Relaxed structures: InGa2Se3

In InGa2Se3, one Se atom in 18 (site 4 of 6) was replaced by S or I. All runs used one cell of 36 atoms, in which the atoms and the lattice relaxed.

InGa2Se3 (P3m1), relaxed in PBE+D3(BJ) (VASP):
{"group": "P3m1", "cell": {"a": 3.857, "c": 24.164}, "sites": [["Ga", "1a", 0, 0, 0.0554], ["Ga", "1a", 0, 0, 0.9541], ["Ga", "1b", "1/3", "2/3", 0.277], ["Ga", "1b", "1/3", "2/3", 0.3784], ["In", "1c", "2/3", "1/3", 0.6094], ["In", "1c", "2/3", "1/3", 0.7246], ["Se", "1a", 0, 0, 0.23], ["Se", "1a", 0, 0, 0.4256], ["Se", "1b", "1/3", "2/3", 0.5521], ["Se", "1b", "1/3", "2/3", 0.7819], ["Se", "1c", "2/3", "1/3", 0.1025], ["Se", "1c", "2/3", "1/3", 0.907]]}

InGa2Se3 (P3m1), relaxed in r2SCAN+D3(BJ) (GPAW):
{"group": "P3m1", "cell": {"a": 3.839, "c": 24.503}, "sites": [["Ga", "1a", 0, 0, 0.0545], ["Ga", "1a", 0, 0, 0.9553], ["Ga", "1b", "1/3", "2/3", 0.278], ["Ga", "1b", "1/3", "2/3", 0.3773], ["In", "1c", "2/3", "1/3", 0.6104], ["In", "1c", "2/3", "1/3", 0.7234], ["Se", "1a", 0, 0, 0.2323], ["Se", "1a", 0, 0, 0.4231], ["Se", "1b", "1/3", "2/3", 0.5548], ["Se", "1b", "1/3", "2/3", 0.7791], ["Se", "1c", "2/3", "1/3", 0.1003], ["Se", "1c", "2/3", "1/3", 0.9095]]}

S substituting for Se (site 4 of 6) in InGa2Se3 (P3m1), 1 in 18, relaxed in PBE+D3(BJ) (VASP):
{"group": "P31m", "cell": {"a": 6.663, "c": 24.135}, "sites": [["Ga", "3c", 0, 0.3251, 0.9434], ["Ga", "3c", 0, 0.331, 0.0449], ["Ga", "3c", 0, 0.6664, 0.7238], ["Ga", "3c", 0, 0.6665, 0.6223], ["In", "1a", 0, 0, 0.2751], ["In", "1a", 0, 0, 0.3903], ["In", "2b", "1/3", "2/3", 0.2752], ["In", "2b", "1/3", "2/3", 0.3905], ["S", "1a", 0, 0, 0.9016], ["Se", "1a", 0, 0, 0.0933], ["Se", "2b", "1/3", "2/3", 0.0916], ["Se", "2b", "1/3", "2/3", 0.8968], ["Se", "3c", 0, 0.3328, 0.7711], ["Se", "3c", 0, 0.3332, 0.5749], ["Se", "3c", 0, 0.6664, 0.2175], ["Se", "3c", 0, 0.6668, 0.448]]}

I substituting for Se (site 4 of 6) in InGa2Se3 (P3m1), 1 in 18, relaxed in PBE+D3(BJ) (VASP):
{"group": "P31m", "cell": {"a": 6.74, "c": 24.173}, "sites": [["Ga", "3c", 0, 0.3402, 0.0507], ["Ga", "3c", 0, 0.3776, 0.9493], ["Ga", "3c", 0, 0.6667, 0.6193], ["Ga", "3c", 0, 0.667, 0.7208], ["I", "1a", 0, 0, 0.8978], ["In", "1a", 0, 0, 0.2755], ["In", "1a", 0, 0, 0.3906], ["In", "2b", "1/3", "2/3", 0.2749], ["In", "2b", "1/3", "2/3", 0.3902], ["Se", "1a", 0, 0, 0.0914], ["Se", "2b", "1/3", "2/3", 0.0973], ["Se", "2b", "1/3", "2/3", 0.8947], ["Se", "3c", 0, 0.3333, 0.5731], ["Se", "3c", 0, 0.3338, 0.7675], ["Se", "3c", 0, 0.6662, 0.4468], ["Se", "3c", 0, 0.6675, 0.2182]]}

I substituting for Se (site 4 of 6) in InGa2Se3 (P3m1), 1 in 18, relaxed in r2SCAN+D3(BJ) (GPAW):
{"group": "P31m", "cell": {"a": 6.712, "c": 24.497}, "sites": [["Ga", "3c", 0, 0.3403, 0.0494], ["Ga", "3c", 0, 0.3761, 0.95], ["Ga", "3c", 0, 0.6667, 0.6203], ["Ga", "3c", 0, 0.6669, 0.7197], ["I", "1a", 0, 0, 0.8988], ["In", "1a", 0, 0, 0.2766], ["In", "1a", 0, 0, 0.3897], ["In", "2b", "1/3", "2/3", 0.2762], ["In", "2b", "1/3", "2/3", 0.3894], ["Se", "1a", 0, 0, 0.0888], ["Se", "2b", "1/3", "2/3", 0.0947], ["Se", "2b", "1/3", "2/3", 0.8975], ["Se", "3c", 0, 0.3333, 0.5755], ["Se", "3c", 0, 0.3337, 0.765], ["Se", "3c", 0, 0.6663, 0.4443], ["Se", "3c", 0, 0.6673, 0.2212]]}
